Relaxed structures: AsP3

In AsP3, a fraction x of the As atoms was replaced by Sb. Every composition used one cell of 8 atoms with 2 of these sites, and the atoms and the lattice relaxed.

AsP3 (R3), relaxed in HSE06 (VASP):
{"group": "R3", "cell": {"a": 7.866, "c": 4.525}, "sites": [["As", "3a", 0, 0, 0.9939], ["P", "9b", 0.1317, 0.7673, 0.4196]]}

AsP3 (R3), relaxed in PBEsol (VASP):
{"group": "R3", "cell": {"a": 7.859, "c": 4.357}, "sites": [["As", "3a", 0, 0, 0.0134], ["P", "9b", 0.1365, 0.7728, 0.4131]]}

AsP3 (R3), relaxed in LDA (GPAW):
{"group": "R3", "cell": {"a": 7.804, "c": 4.319}, "sites": [["As", "3a", 0, 0, 0.0155], ["P", "9b", 0.1376, 0.7742, 0.4124]]}

SbAsP6 (R3), relaxed in HSE06 (VASP):
{"group": "R3", "cell": {"a": 8.147, "c": 9.004}, "sites": [["As", "3a", 0, 0, 0.4925], ["P", "9b", 0.0255, 0.4533, 0.5392], ["P", "9b", 0.0368, 0.4692, 0.042], ["Sb", "3a", 0, 0, 0.0164]]}

SbAsP6 (R3), relaxed in PBEsol (VASP):
{"group": "R3", "cell": {"a": 8.136, "c": 8.639}, "sites": [["As", "3a", 0, 0, 0.5026], ["P", "9b", 0.0248, 0.4592, 0.5353], ["P", "9b", 0.0352, 0.4734, 0.0385], ["Sb", "3a", 0, 0, 0.0286]]}

SbAsP6 (R3), relaxed in LDA (GPAW):
{"group": "R3", "cell": {"a": 8.069, "c": 8.561}, "sites": [["As", "3a", 0, 0, 0.5041], ["P", "9b", 0.025, 0.4608, 0.5351], ["P", "9b", 0.0345, 0.4743, 0.0383], ["Sb", "3a", 0, 0, 0.0284]]}

SbP3 (R3), relaxed in HSE06 (VASP):
{"group": "R3", "cell": {"a": 8.407, "c": 4.441}, "sites": [["P", "9b", 0.125, 0.7617, 0.4083], ["Sb", "3a", 0, 0, 0.0278]]}

SbP3 (R3), relaxed in PBEsol (VASP):
{"group": "R3", "cell": {"a": 8.396, "c": 4.246}, "sites": [["P", "9b", 0.1301, 0.7678, 0.3998], ["Sb", "3a", 0, 0, 0.0532]]}

SbP3 (R3), relaxed in LDA (SIESTA):
{"group": "R3", "cell": {"a": 8.333, "c": 4.275}, "sites": [["P", "9b", 0.1305, 0.7718, 0.4004], ["Sb", "3a", 0, 0, 0.0513]]}
